Relaxed structures: LaBr3

One point defect at a time was put into LaBr3: Br vacancy; La vacancy; O interstitial. The perfect cell has 24 atoms. Its lattice was held, and the atoms relaxed.

A neutral Br vacancy in LaBr3 (P63/m), 24-atom cell, spin-polarized, relaxed in r2SCAN:
23
Lattice="8.0725 0 4.5132 -4.0362 6.991 4.5132 -4.0362 -6.991 4.5132" pbc="T T T"
Br -1.938 -2.123 3.418
Br 2.793 -0.615 3.402
Br -0.946 2.732 3.366
Br 1.968 2.253 5.455
La 4.057 -2.356 5.646
La -0.086 4.658 5.595
Br 0.877 -2.736 5.719
La -4.135 -2.27 5.688
Br -2.778 0.559 5.728
Br 5.355 0.567 5.684
Br -3.224 4.261 5.666
Br -2.058 -4.725 5.84
Br 2.771 -0.553 7.839
La 0.193 -4.825 7.882
Br 3.257 -4.337 7.92
Br -5.412 -0.549 7.945
La -4.067 2.327 7.927
La 4.012 2.348 7.872
Br -0.874 2.712 7.898
Br 2.107 4.869 7.887
Br 0.806 -2.685 10.034
Br -2.697 0.494 10.028
Br 1.923 2.089 10.138

A neutral Br vacancy in LaBr3 (P63/m), 24-atom cell, spin-polarized, relaxed in PBEsol:
23
Lattice="7.9246 0 4.4504 -3.9623 6.8629 4.4504 -3.9623 -6.8629 4.4504" pbc="T T T"
Br -0.884 2.688 3.318
Br -1.889 -2.068 3.359
Br 2.706 -0.597 3.361
Br 1.91 2.203 5.42
Br 0.849 -2.664 5.631
La 3.975 -2.308 5.57
La -4.057 -2.241 5.553
Br -2.706 0.543 5.623
Br 5.259 0.558 5.601
Br -3.151 4.2 5.586
La -0.081 4.568 5.568
Br -2.052 -4.658 5.711
Br 2.697 -0.544 7.732
La 0.145 -4.708 7.773
Br 3.184 -4.266 7.8
Br -5.258 -0.569 7.822
La -3.985 2.278 7.822
La 3.957 2.303 7.762
Br -0.858 2.636 7.799
Br 2.076 4.795 7.789
Br 0.794 -2.614 9.908
Br -2.646 0.479 9.916
Br 1.883 2.044 10.004

A neutral La vacancy in LaBr3 (P63/m), 24-atom cell, spin-polarized, relaxed in r2SCAN:
{"group": "R3", "cell": {"a": 13.982, "c": 13.54}, "sites": [["Br", "9b", 0.073, 0.1742, 0.7538], ["Br", "9b", 0.0757, 0.1766, 0.4194], ["Br", "9b", 0.0842, 0.1845, 0.0733], ["Br", "9b", 0.1689, 0.765, 0.9177], ["Br", "9b", 0.178, 0.7802, 0.585], ["Br", "9b", 0.1795, 0.7748, 0.25], ["La", "3a", 0, 0, 0.5804], ["La", "3a", 0, 0, 0.919], ["La", "9b", 0.0061, 0.6719, 0.4176]]}

A neutral La vacancy in LaBr3 (P63/m), 24-atom cell, spin-polarized, relaxed in PBEsol:
{"group": "R3", "cell": {"a": 13.726, "c": 13.351}, "sites": [["Br", "9b", 0.0728, 0.1754, 0.0866], ["Br", "9b", 0.0751, 0.1766, 0.7535], ["Br", "9b", 0.0832, 0.1837, 0.4077], ["Br", "9b", 0.1693, 0.7646, 0.2499], ["Br", "9b", 0.179, 0.7803, 0.9185], ["Br", "9b", 0.1802, 0.7763, 0.5833], ["La", "3a", 0, 0, 0.252], ["La", "3a", 0, 0, 0.9148], ["La", "9b", 0.0051, 0.6713, 0.7506]]}

A neutral O interstitial in LaBr3 (P63/m), 24-atom cell, relaxed in r2SCAN:
25
Lattice="8.0725 0 4.5132 -4.0362 6.991 4.5132 -4.0362 -6.991 4.5132" pbc="T T T"
Br -1.21 -1.904 2.973
Br -0.845 2.719 3.337
Br 2.795 -0.598 3.359
O -2.961 -2.065 3.458
Br -2.024 -4.75 5.457
Br -2.707 0.544 5.522
Br 0.937 -2.758 5.641
La -4.101 -2.298 5.564
Br 1.889 2.104 5.61
Br -3.008 4.228 5.641
Br 5.201 0.604 5.72
La 0.095 4.639 5.65
La 4.027 -2.297 5.834
Br -1.898 -2.113 7.846
La -0.032 -4.663 7.888
Br -5.225 -0.612 7.921
La -3.806 2.181 7.897
La 3.961 2.31 7.917
Br -0.752 2.67 7.949
Br 3.054 -4.371 7.969
Br 2.5 -0.499 7.96
Br 2.126 4.863 8.005
Br 0.793 -2.726 10.196
Br -2.693 0.543 10.205
Br 1.979 2.15 10.343

A neutral O interstitial in LaBr3 (P63/m), 24-atom cell, relaxed in PBEsol:
25
Lattice="7.9246 0 4.4504 -3.9623 6.8629 4.4504 -3.9623 -6.8629 4.4504" pbc="T T T"
Br -1.149 -1.943 2.785
Br 2.753 -0.583 3.332
Br -0.87 2.69 3.337
O -2.883 -1.973 3.442
Br -2.016 -4.681 5.399
Br 0.901 -2.698 5.548
La -4.015 -2.247 5.478
Br -2.649 0.546 5.459
Br 1.843 2.055 5.529
Br 5.136 0.599 5.638
Br -2.984 4.197 5.584
La 0.111 4.572 5.593
La 3.977 -2.259 5.775
Br -1.86 -2.066 7.738
La -0.03 -4.572 7.778
Br -5.144 -0.601 7.829
Br 2.437 -0.496 7.828
La -3.752 2.128 7.792
La 3.877 2.254 7.803
Br -0.74 2.625 7.834
Br 3.005 -4.304 7.853
Br 2.11 4.778 7.904
Br 0.78 -2.662 10.05
Br -2.621 0.533 10.072
Br 1.914 2.047 10.173
